Pb2CdS3 (Imm2)

The starting structure is a calculated one from the Alexandria database (agm003424471).

The geometry is from r2SCAN (our DFT code, 500 eV cutoff) under symmetry constraints. Single-point runs followed with the hybrid HSE06 (our DFT code). Values from PBEsol (our DFT code) and the machine-learned potential PET-MAD-S 1.6 follow a separate relaxation.

Computing times, on virtual CPUs of a shared AMD EPYC server
Method | k-points | One run
r2SCAN (our DFT code) | 6×6×6 | 49 s on 1 CPU
r2SCAN (VASP) | 6×6×6 | not given
PBEsol (our DFT code) | 6×6×6 | 29 s on 1 CPU
SCAN+rVV10 (VASP) | 6×6×6 | not given
r2SCAN+rVV10 (VASP) | 6×6×6 | not given
HSE06 (our DFT code) | 3×3×3 | 40 s on 1 CPU
HISS (our DFT code) | 3×3×3 | 44 s on 1 CPU
PET-MAD-S 1.6 | n/a | under 1 s on 1 CPU
One run is the wall time to compute the 6-atom cell from scratch, at fixed geometry with those k-points, plus any analysis of its bands, orbitals and charges, which differs between methods.

Spin-orbit coupling is left out of the properties listed below, though the crystal holds Pb. The formation energy's elemental references include the S8 molecule.

Band gap (eV): r2SCAN gives 0.98, HSE06 gives 1.33, PBEsol gives 0.31
Formation energy (eV/atom): r2SCAN gives −0.689, PBEsol gives −0.537, PET-MAD-S 1.6 gives −0.702
Volume per atom (Å³): r2SCAN gives 25.53, PBEsol gives 24.29, PET-MAD-S 1.6 gives 25.51
Bulk modulus (GPa): PBEsol gives 44, PET-MAD-S 1.6 gives 30
Harmonic-mean electron mass (m_e): r2SCAN gives 0.244, PBEsol gives 0.208
Harmonic-mean hole mass (m_e): r2SCAN gives 0.56

In r2SCAN the gap is indirect; the valence edge is mainly S p and Pb s; the conduction edge is mainly Cd s and Pb p.

At 0 K, PBEsol finds no imaginary vibration at the zone centre.

data_Pb2CdS3
_symmetry_space_group_name_H-M 'Imm2'
_symmetry_Int_Tables_number 44
_cell_length_a 4.186
_cell_length_b 17.156
_cell_length_c 4.266
_cell_angle_alpha 90
_cell_angle_beta 90
_cell_angle_gamma 90
loop_
_atom_site_label
_atom_site_fract_x
_atom_site_fract_y
_atom_site_fract_z
S1 0.5 0 0.4481
S2 0 0.1492 0.9548
Cd1 0 0 0.0647
Pb1 0 0.3396 0.0054

Cd has 4 S at 2.60 to 2.66 Å; Pb has 6 S at 2.76 to 3.27 Å.